Relaxed structures: Gd2GeO5

In Gd2GeO5, one Ge atom in 4 was replaced by Sc, Rh or Ta. All runs used one cell of 32 atoms, in which the atoms and the lattice relaxed.

Gd2GeO5 (P21/c), spin-polarized, relaxed in r2SCAN:
{"group": "P2_1/c", "cell": {"a": 9.333, "b": 7.087, "c": 6.84, "beta": 105.0}, "sites": [["Gd", "4e", 0.0256, 0.1271, 0.2313], ["Gd", "4e", 0.3672, 0.1356, 0.0447], ["Ge", "4e", 0.3018, 0.5911, 0.0233], ["O", "4e", 0.1099, 0.6349, 0.9928], ["O", "4e", 0.1105, 0.1171, 0.9332], ["O", "4e", 0.2848, 0.0817, 0.3275], ["O", "4e", 0.3902, 0.0599, 0.7194], ["O", "4e", 0.3908, 0.7034, 0.4939]]}

Sc substituting for Ge in Gd2GeO5 (P21/c), 1 in 4, spin-polarized, relaxed in PBEsol:
32
Lattice="1.2397 -0.0118 -6.6666 -0.0432 -7.0848 -0.0248 -9.2863 -0.0585 -0.7351" pbc="T T T"
Gd -2.084 -6.088 -6.698
Ge -1.578 -2.849 -6.676
O -2.495 -1.368 -6.748
O 0.181 -2.526 -6.551
O 0.113 -6.243 -6.206
O -4.878 -3.181 -6.181
Gd -8.067 -0.889 -5.819
O -5.827 -0.69 -5.469
O -1.653 -4.059 -5.336
Gd 0.638 -4.416 -4.921
O -2.761 -6.58 -4.588
O -7.636 -2.768 -4.574
O -7.733 -6.124 -4.319
Sc -5.75 -6.349 -4.12
Gd -5.403 -2.52 -4.054
O -4.795 -4.648 -3.789
O -3.099 -2.205 -3.475
Ge -2.241 -0.699 -3.361
Gd -2.676 -4.518 -3.347
O -0.473 -1.017 -3.217
O -0.491 -4.378 -2.82
O -5.426 -0.637 -2.789
Gd -8.732 -2.758 -2.511
O -6.442 -3.138 -2.078
O -2.318 -6.589 -2.03
Gd -0.003 -6.269 -1.629
O -8.219 -0.93 -1.298
O -3.199 -4.044 -1.224
O -8.269 -4.66 -0.91
Ge -6.508 -4.352 -0.747
Gd -6 -1.147 -0.732
O -5.615 -5.843 -0.609

Rh substituting for Ge in Gd2GeO5 (P21/c), 1 in 4, spin-polarized, relaxed in PBEsol:
32
Lattice="1.7872 0.0635 -6.4417 0.0327 -7.0814 0.0767 -9.3083 0.0429 0.0417" pbc="T T T"
O 0.794 -2.532 -6.396
Ge -4.73 -4.125 -6.329
O 0.68 -6.214 -5.979
O -1.735 -1.372 -5.957
Gd -4.17 -0.895 -5.974
O -1.111 -4.16 -5.303
O -4.111 -3.207 -4.968
Gd -7.636 -0.748 -4.847
Gd 1.126 -4.395 -4.666
O -2.547 -6.517 -4.644
O -5.442 -0.555 -4.141
O -7.277 -2.607 -3.575
Gd -2.45 -4.416 -3.465
Ge -1.903 -0.58 -3.517
O -4.883 -4.932 -3.356
O -7.44 -6.001 -3.191
O -2.757 -2.033 -3.161
O -0.16 -0.87 -3.227
Gd -5.075 -2.546 -2.873
O -0.273 -4.296 -2.741
Rh -5.651 -6.398 -2.497
O -2.043 -6.405 -2.128
Gd -8.621 -2.529 -1.659
O -4.785 -0.595 -1.553
Gd 0.192 -6.148 -1.482
O -3.374 -3.857 -1.392
O -6.379 -2.822 -1.031
O -5.695 -5.637 -0.472
O -8.104 -0.716 -0.367
Gd -3.249 -6.163 -0.232
Ge -2.747 -2.887 -0.059
O -8.264 -4.44 0.012

Rh substituting for Ge in Gd2GeO5 (P21/c), 1 in 4, spin-polarized, relaxed in r2SCAN:
32
Lattice="1.794 0.0612 -6.4985 0.032 -7.1211 0.0742 -9.3557 0.0421 0.0388" pbc="T T T"
O 0.789 -2.552 -6.454
Ge -4.757 -4.15 -6.4
O -1.745 -1.401 -6.08
O 0.68 -6.247 -6.032
Gd -4.174 -0.925 -6.012
O -1.124 -4.166 -5.36
O -4.169 -3.241 -5.03
Gd -7.682 -0.756 -4.897
O -2.522 -6.575 -4.671
Gd 1.129 -4.42 -4.706
O -5.48 -0.555 -4.176
O -7.319 -2.621 -3.609
Gd -2.463 -4.435 -3.505
Ge -1.92 -0.569 -3.508
O -4.9 -4.961 -3.354
O -2.79 -2.021 -3.255
O -7.487 -6.038 -3.226
O -0.187 -0.88 -3.247
Gd -5.102 -2.559 -2.9
O -0.281 -4.322 -2.765
Rh -5.689 -6.43 -2.528
O -2.062 -6.453 -2.136
Gd -8.665 -2.547 -1.675
O -4.833 -0.594 -1.575
Gd 0.197 -6.181 -1.488
O -3.342 -3.869 -1.409
O -6.405 -2.859 -1.046
O -5.723 -5.65 -0.461
O -8.137 -0.727 -0.373
Gd -3.27 -6.203 -0.231
Ge -2.751 -2.911 -0.065
O -8.29 -4.47 0.006

Ta substituting for Ge in Gd2GeO5 (P21/c), 1 in 4, spin-polarized, relaxed in PBEsol:
32
Lattice="1.8137 0.0635 -6.4774 -0.0077 -7.1205 0.0666 -9.403 -0.0102 0.0537" pbc="T T T"
Ge -4.824 -4.217 -6.384
O 0.808 -2.561 -6.411
O 0.649 -6.256 -5.982
O -1.702 -1.345 -5.985
Gd -4.165 -1.043 -6.006
O -1.13 -4.164 -5.349
O -4.188 -3.298 -5.029
Gd -7.751 -0.869 -4.91
O -2.613 -6.517 -4.668
Gd 1.083 -4.419 -4.693
O -5.527 -0.588 -4.149
O -7.344 -2.696 -3.601
Gd -2.432 -4.404 -3.48
Ge -1.921 -0.555 -3.541
O -2.853 -1.992 -3.324
O -4.76 -4.993 -3.18
O -0.186 -0.889 -3.236
O -7.551 -6.122 -3.08
Gd -5.109 -2.606 -2.881
O -0.271 -4.329 -2.755
Ta -5.728 -6.423 -2.63
O -2.111 -6.454 -2.127
Gd -8.703 -2.595 -1.67
O -4.948 -0.668 -1.582
Gd 0.112 -6.195 -1.447
O -3.383 -3.792 -1.415
O -6.473 -2.93 -1.065
O -5.843 -5.726 -0.566
O -8.205 -0.797 -0.348
Gd -3.322 -6.216 -0.21
Ge -2.77 -2.877 -0.052
O -8.388 -4.54 0.04

Ta substituting for Ge in Gd2GeO5 (P21/c), 1 in 4, spin-polarized, relaxed in r2SCAN:
32
Lattice="1.7182 0.0483 -6.5447 -0.0295 -7.1566 0.0439 -9.3652 -0.0402 -0.0742" pbc="T T T"
Ge -4.865 -4.267 -6.544
O 0.702 -2.582 -6.517
O -1.837 -1.39 -6.244
Gd -4.249 -1.071 -6.152
O 0.56 -6.282 -6.144
O -1.223 -4.165 -5.423
O -4.302 -3.335 -5.178
Gd -7.784 -0.885 -5.101
Gd 1.022 -4.451 -4.801
O -2.586 -6.606 -4.719
O -5.596 -0.611 -4.298
O -7.386 -2.753 -3.776
O -7.628 -6.233 -3.567
Gd -2.502 -4.466 -3.539
Ge -1.982 -0.583 -3.522
O -2.904 -2.031 -3.43
O -0.259 -0.95 -3.255
O -4.88 -4.964 -3.189
Gd -5.182 -2.611 -3.029
O -0.327 -4.365 -2.794
Ta -5.848 -6.445 -2.711
O -2.166 -6.522 -2.171
Gd -8.699 -2.673 -1.82
O -5.072 -0.696 -1.714
Gd 0.168 -6.24 -1.538
O -3.305 -3.873 -1.444
O -6.455 -2.985 -1.164
O -5.691 -5.739 -0.491
O -8.159 -0.855 -0.488
Gd -3.308 -6.217 -0.24
O -8.318 -4.62 -0.095
Ge -2.764 -2.911 -0.101
